Computed properties of CoNiCl6 (R3m)

CoNiCl6 was built from MnNiCl6 (P-31m) by replacing Mn by Co, then rearranging the Co and Ni atoms into a pattern of space group R3m.

We optimised the atoms and lattice with plane-wave rev-vdW-DF2 in VASP, keeping the symmetry. We then ran r2SCAN+rVV10 (VASP) on the result.

Computing times, on virtual CPUs of a shared Intel Xeon server
Method | k-points | One run
rev-vdW-DF2 (VASP) | 4×4×4 | 5.6 min on 16 CPUs
r2SCAN+rVV10 (VASP) | 4×4×4 | 92 min on 16 CPUs
One run is the wall time to compute the 24-atom cell from scratch, at fixed geometry with those k-points, plus any analysis of its bands, orbitals and charges, which differs between methods.

rev-vdW-DF2 often misses the gap of magnetic compounds like this one. The density of states is a broadened average over interpolated bands, and can be 20% or more from the value at the Fermi level itself. The spins were started parallel, and another order may lie lower. A review of the runs doubts the density of states, as the average over energy may be far from the value at the Fermi level itself, and can even change the other way.

data_CoNiCl6
_symmetry_space_group_name_H-M 'R3m'
_symmetry_Int_Tables_number 160
_cell_length_a 10.197
_cell_length_b 10.197
_cell_length_c 16.901
_cell_angle_alpha 90
_cell_angle_beta 90
_cell_angle_gamma 120
loop_
_atom_site_label
_atom_site_fract_x
_atom_site_fract_y
_atom_site_fract_z
Cl1 0.4662 0.2331 0.2448
Cl2 0.0988 0.1975 0.2477
Cl3 0.1025 0.2049 0.5802
Cl4 0.2007 0.1004 0.0845
Cl5 0.2 0.1 0.4112
Cl6 0.5668 0.1336 0.0829
Co1 0 0 0.8306
Co2 0 0 0.1644
Ni1 0 0 0.4986
Ni2 0 0 0.998
Co3 0 0 0.331
Ni3 0 0 0.662

Property | rev-vdW-DF2 | r2SCAN+rVV10
Formation energy (eV/atom) | −0.694 | n/a
Spin moment per atom (μB) | 0.13 | 0.12
Volume per atom (Å³) | 21.14 | n/a
Density of states within 0.4 eV of E_F (states/eV per atom) | 0.56 | 0.50

It has no band gap in rev-vdW-DF2, and the states at the Fermi level are mainly Cl p and Ni d. The hybrid HSE06 in the program VASP has no result, as it failed a test of convergence. PBEsol+DMFT in the program w2dynamics has no result, as it moved more charge than its fixed density allows.